Relaxed structures: LuNiP

One point defect at a time was put into LuNiP: P vacancy; Lu vacancy; Cu interstitial. The perfect cell has 24 atoms. Its lattice was held, and the atoms relaxed.

A neutral P vacancy in LuNiP (F-43m), 24-atom cell, relaxed in PBEsol (VASP):
{"group": "F-43m", "cell": {"a": 11.584}, "sites": [["Lu", "4c", 0.25, 0.25, 0.25], ["Lu", "4d", 0.25, 0.25, 0.75], ["Lu", "24f", 0, 0, 0.2478], ["Ni", "16e", 0.1245, 0.1245, 0.6245], ["Ni", "16e", 0.1313, 0.1313, 0.1313], ["P", "4b", 0, 0, 0.5], ["P", "24g", 0.0011, 0.25, 0.75]]}

A neutral Lu vacancy in LuNiP (F-43m), 24-atom cell, spin-polarized, relaxed in PBEsol (VASP):
{"group": "F-43m", "cell": {"a": 11.584}, "sites": [["Lu", "4c", 0.25, 0.25, 0.25], ["Lu", "24f", 0, 0, 0.2662], ["Ni", "16e", 0.1221, 0.1221, 0.1221], ["Ni", "16e", 0.1712, 0.1712, 0.6712], ["P", "4a", 0, 0, 0], ["P", "4b", 0, 0, 0.5], ["P", "24g", 0.0015, 0.25, 0.75]]}

A neutral Cu interstitial in LuNiP (F-43m), 24-atom cell, relaxed in PBEsol (VASP):
{"group": "F-43m", "cell": {"a": 11.584}, "sites": [["Cu", "4a", 0, 0, 0], ["Lu", "16e", 0.1253, 0.1253, 0.3747], ["Lu", "16e", 0.1303, 0.1303, 0.8697], ["Ni", "4c", 0.25, 0.25, 0.25], ["Ni", "4d", 0.25, 0.25, 0.75], ["Ni", "24f", 0, 0, 0.248], ["P", "16e", 0.1229, 0.1229, 0.6229], ["P", "16e", 0.1247, 0.1247, 0.1247]]}
